Relaxed structures: TiSe

In TiSe, one Ti atom in 18 was replaced by Na, Mg or Fe. All runs used one cell of 36 atoms, in which the atoms and the lattice relaxed.

Na substituting for Ti in TiSe (P63/mmc), 1 in 18, relaxed in r2SCAN:
{"group": "R-3m", "cell": {"a": 10.474, "c": 19.999}, "sites": [["Na", "3a", 0, 0, 0], ["Se", "18h", 0.1002, 0.5501, 0.584], ["Se", "18h", 0.1091, 0.2181, 0.2458], ["Se", "18h", 0.1097, 0.2195, 0.5837], ["Ti", "3b", 0, 0, 0.5], ["Ti", "6c", 0, 0, 0.1605], ["Ti", "6c", 0, 0, 0.3312], ["Ti", "18f", 0, 0.3559, 0], ["Ti", "18g", 0, 0.3348, 0.5]]}

Na substituting for Ti in TiSe (P63/mmc), 1 in 18, relaxed in PBEsol:
{"group": "R-3m", "cell": {"a": 10.215, "c": 20.119}, "sites": [["Na", "3a", 0, 0, 0], ["Se", "18h", 0.1025, 0.5512, 0.5827], ["Se", "18h", 0.1101, 0.2201, 0.5841], ["Se", "18h", 0.1101, 0.2203, 0.2477], ["Ti", "3b", 0, 0, 0.5], ["Ti", "6c", 0, 0, 0.1628], ["Ti", "6c", 0, 0, 0.3316], ["Ti", "18f", 0, 0.3465, 0], ["Ti", "18g", 0, 0.3323, 0.5]]}

Mg substituting for Ti in TiSe (P63/mmc), 1 in 18, relaxed in r2SCAN:
{"group": "R-3m", "cell": {"a": 10.461, "c": 19.947}, "sites": [["Mg", "3a", 0, 0, 0], ["Se", "18h", 0.1017, 0.5509, 0.587], ["Se", "18h", 0.1086, 0.2171, 0.2456], ["Se", "18h", 0.1101, 0.2203, 0.583], ["Ti", "3b", 0, 0, 0.5], ["Ti", "6c", 0, 0, 0.1603], ["Ti", "6c", 0, 0, 0.332], ["Ti", "18f", 0, 0.3575, 0], ["Ti", "18g", 0, 0.3374, 0.5]]}

Mg substituting for Ti in TiSe (P63/mmc), 1 in 18, relaxed in PBEsol:
{"group": "R-3m", "cell": {"a": 10.171, "c": 20.162}, "sites": [["Mg", "3a", 0, 0, 0], ["Se", "18h", 0.1053, 0.5526, 0.5837], ["Se", "18h", 0.1104, 0.2209, 0.5838], ["Se", "18h", 0.1105, 0.2209, 0.2483], ["Ti", "3b", 0, 0, 0.5], ["Ti", "6c", 0, 0, 0.1641], ["Ti", "6c", 0, 0, 0.3322], ["Ti", "18f", 0, 0.3435, 0], ["Ti", "18g", 0, 0.3316, 0.5]]}

Fe substituting for Ti in TiSe (P63/mmc), 1 in 18, spin-polarized, relaxed in r2SCAN (doubtful: the cells may be in different spin or electronic states, so their differences needn't come from the stated change):
{"group": "R-3m", "cell": {"a": 10.633, "c": 19.735}, "sites": [["Fe", "3a", 0, 0, 0], ["Se", "18h", 0.1102, 0.5551, 0.2489], ["Se", "18h", 0.1102, 0.2204, 0.249], ["Se", "18h", 0.1109, 0.5554, 0.5858], ["Ti", "3b", 0, 0, 0.5], ["Ti", "6c", 0, 0, 0.165], ["Ti", "6c", 0, 0, 0.3337], ["Ti", "18f", 0, 0.3408, 0], ["Ti", "18g", 0, 0.3405, 0.5]]}

Fe substituting for Ti in TiSe (P63/mmc), 1 in 18, spin-polarized, relaxed in PBEsol:
{"group": "R-3m", "cell": {"a": 10.118, "c": 20.087}, "sites": [["Fe", "3a", 0, 0, 0], ["Se", "18h", 0.1104, 0.2208, 0.2491], ["Se", "18h", 0.1109, 0.2219, 0.9184], ["Se", "18h", 0.1111, 0.5555, 0.2497], ["Ti", "3b", 0, 0, 0.5], ["Ti", "6c", 0, 0, 0.1647], ["Ti", "6c", 0, 0, 0.3335], ["Ti", "18f", 0, 0.3388, 0], ["Ti", "18g", 0, 0.3374, 0.5]]}
